Relaxed structures: CoPt2Ni9

In CoPt2Ni9, one Pt atom in 8 was replaced by Mn, Ga or Ag. All runs used one cell of 48 atoms, in which the atoms and the lattice relaxed.

Mn substituting for Pt in CoPt2Ni9 (P4/mmm), 1 in 8, spin-polarized, relaxed in r2SCAN:
{"group": "I4mm", "cell": {"a": 7.197, "c": 21.199}, "sites": [["Co", "2a", 0, 0, 0.0013], ["Co", "2a", 0, 0, 0.4998], ["Co", "4b", 0, 0.5, 0.4996], ["Mn", "2a", 0, 0, 0.1633], ["Ni", "8c", 0.2481, 0.2481, 0.1641], ["Ni", "8c", 0.2494, 0.2494, 0.0002], ["Ni", "8c", 0.2499, 0.2499, 0.8357], ["Ni", "8d", 0, 0.248, 0.249], ["Ni", "8d", 0, 0.2491, 0.9226], ["Ni", "8d", 0, 0.2493, 0.0786], ["Ni", "8d", 0, 0.2493, 0.422], ["Ni", "8d", 0, 0.2505, 0.5778], ["Ni", "8d", 0, 0.2506, 0.75], ["Pt", "2a", 0, 0, 0.334], ["Pt", "2a", 0, 0, 0.664], ["Pt", "2a", 0, 0, 0.8349], ["Pt", "4b", 0, 0.5, 0.1649], ["Pt", "4b", 0, 0.5, 0.3366]]}

Mn substituting for Pt in CoPt2Ni9 (P4/mmm), 1 in 8, spin-polarized, relaxed in PBEsol:
{"group": "I4mm", "cell": {"a": 7.112, "c": 21.257}, "sites": [["Co", "2a", 0, 0, 0.0008], ["Co", "2a", 0, 0, 0.5], ["Co", "4b", 0, 0.5, 0.4998], ["Mn", "2a", 0, 0, 0.1645], ["Ni", "8c", 0.2464, 0.2464, 0.1638], ["Ni", "8c", 0.2496, 0.2496, 0.0004], ["Ni", "8c", 0.2499, 0.2499, 0.3358], ["Ni", "8d", 0, 0.247, 0.2487], ["Ni", "8d", 0, 0.2475, 0.0793], ["Ni", "8d", 0, 0.2496, 0.922], ["Ni", "8d", 0, 0.2497, 0.4217], ["Ni", "8d", 0, 0.2505, 0.5786], ["Ni", "8d", 0, 0.2512, 0.7498], ["Pt", "2a", 0, 0, 0.3345], ["Pt", "2a", 0, 0, 0.6649], ["Pt", "2a", 0, 0, 0.8349], ["Pt", "4b", 0, 0.5, 0.1648], ["Pt", "4b", 0, 0.5, 0.3355]]}

Ga substituting for Pt in CoPt2Ni9 (P4/mmm), 1 in 8, spin-polarized, relaxed in r2SCAN:
{"group": "I4mm", "cell": {"a": 7.19, "c": 21.203}, "sites": [["Co", "2a", 0, 0, 0.0004], ["Co", "2a", 0, 0, 0.4996], ["Co", "4b", 0, 0.5, 0.0001], ["Ga", "2a", 0, 0, 0.1638], ["Ni", "8c", 0.2481, 0.2481, 0.164], ["Ni", "8c", 0.2492, 0.2492, 0.0003], ["Ni", "8c", 0.2498, 0.2498, 0.8357], ["Ni", "8d", 0, 0.2479, 0.249], ["Ni", "8d", 0, 0.2486, 0.0788], ["Ni", "8d", 0, 0.2494, 0.9225], ["Ni", "8d", 0, 0.2499, 0.422], ["Ni", "8d", 0, 0.2502, 0.5778], ["Ni", "8d", 0, 0.2505, 0.75], ["Pt", "2a", 0, 0, 0.3344], ["Pt", "2a", 0, 0, 0.664], ["Pt", "2a", 0, 0, 0.8348], ["Pt", "4b", 0, 0.5, 0.1648], ["Pt", "4b", 0, 0.5, 0.3363]]}

Ga substituting for Pt in CoPt2Ni9 (P4/mmm), 1 in 8, spin-polarized, relaxed in PBEsol:
{"group": "I4mm", "cell": {"a": 7.114, "c": 21.254}, "sites": [["Co", "2a", 0, 0, 0.0004], ["Co", "2a", 0, 0, 0.4998], ["Co", "4b", 0, 0.5, 0.0002], ["Ga", "2a", 0, 0, 0.1646], ["Ni", "8c", 0.2478, 0.2478, 0.1638], ["Ni", "8c", 0.2498, 0.2498, 0.0003], ["Ni", "8c", 0.25, 0.25, 0.8359], ["Ni", "8d", 0, 0.248, 0.249], ["Ni", "8d", 0, 0.2484, 0.0791], ["Ni", "8d", 0, 0.2498, 0.922], ["Ni", "8d", 0, 0.2502, 0.5785], ["Ni", "8d", 0, 0.2502, 0.4215], ["Ni", "8d", 0, 0.2508, 0.7499], ["Pt", "2a", 0, 0, 0.3346], ["Pt", "2a", 0, 0, 0.6649], ["Pt", "2a", 0, 0, 0.835], ["Pt", "4b", 0, 0.5, 0.1647], ["Pt", "4b", 0, 0.5, 0.3353]]}

Ag substituting for Pt in CoPt2Ni9 (P4/mmm), 1 in 8, spin-polarized, relaxed in r2SCAN:
{"group": "I4mm", "cell": {"a": 7.21, "c": 21.243}, "sites": [["Ag", "2a", 0, 0, 0.1634], ["Co", "2a", 0, 0, 0.0011], ["Co", "2a", 0, 0, 0.4999], ["Co", "4b", 0, 0.5, 0.4992], ["Ni", "8c", 0.2478, 0.2478, 0.664], ["Ni", "8c", 0.2498, 0.2498, 0.4999], ["Ni", "8c", 0.2499, 0.2499, 0.8362], ["Ni", "8d", 0, 0.2487, 0.9226], ["Ni", "8d", 0, 0.2492, 0.4221], ["Ni", "8d", 0, 0.2502, 0.7503], ["Ni", "8d", 0, 0.2507, 0.5776], ["Ni", "8d", 0, 0.2521, 0.2506], ["Ni", "8d", 0, 0.2541, 0.0769], ["Pt", "2a", 0, 0, 0.3342], ["Pt", "2a", 0, 0, 0.6639], ["Pt", "2a", 0, 0, 0.835], ["Pt", "4b", 0, 0.5, 0.165], ["Pt", "4b", 0, 0.5, 0.3369]]}

Ag substituting for Pt in CoPt2Ni9 (P4/mmm), 1 in 8, spin-polarized, relaxed in PBEsol:
{"group": "I4mm", "cell": {"a": 7.133, "c": 21.281}, "sites": [["Ag", "2a", 0, 0, 0.164], ["Co", "2a", 0, 0, 0.001], ["Co", "2a", 0, 0, 0.4998], ["Co", "4b", 0, 0.5, 0.4996], ["Ni", "8c", 0.248, 0.248, 0.6638], ["Ni", "8c", 0.2497, 0.2497, 0.4999], ["Ni", "8c", 0.2499, 0.2499, 0.8364], ["Ni", "8d", 0, 0.2492, 0.922], ["Ni", "8d", 0, 0.2498, 0.5782], ["Ni", "8d", 0, 0.2499, 0.4215], ["Ni", "8d", 0, 0.2504, 0.7501], ["Ni", "8d", 0, 0.2518, 0.2506], ["Ni", "8d", 0, 0.2533, 0.0775], ["Pt", "2a", 0, 0, 0.3345], ["Pt", "2a", 0, 0, 0.665], ["Pt", "2a", 0, 0, 0.835], ["Pt", "4b", 0, 0.5, 0.1649], ["Pt", "4b", 0, 0.5, 0.3358]]}
